Relaxed structures: HfS2

Shear strain was applied to HfS2 between [1-100] and [0001]. The strain is the decrease of the right angle between them, in hundredths of a radian. Only the atoms relaxed in the strained cells.

HfS2 (P-3m1), +0.75% shear strain between [1-100] and [0001], relaxed in PBE+D3(BJ) (VASP):
{"group": "C2/m", "cell": {"a": 6.233, "b": 3.598, "c": 5.755, "beta": 90.43}, "sites": [["Hf", "2a", 0, 0, 0], ["S", "4i", 0.1683, 0.5, 0.2527]]}

HfS2 (P-3m1), +1.5% shear strain between [1-100] and [0001], relaxed in PBE+D3(BJ) (VASP):
{"group": "C2/m", "cell": {"a": 6.233, "b": 3.598, "c": 5.755, "beta": 90.86}, "sites": [["Hf", "2a", 0, 0, 0], ["S", "4i", 0.17, 0.5, 0.2527]]}

HfS2 (P-3m1), +2.25% shear strain between [1-100] and [0001], relaxed in PBE+D3(BJ) (VASP):
{"group": "C2/m", "cell": {"a": 6.233, "b": 3.598, "c": 5.755, "beta": 91.29}, "sites": [["Hf", "2a", 0, 0, 0], ["S", "4i", 0.1717, 0.5, 0.2527]]}
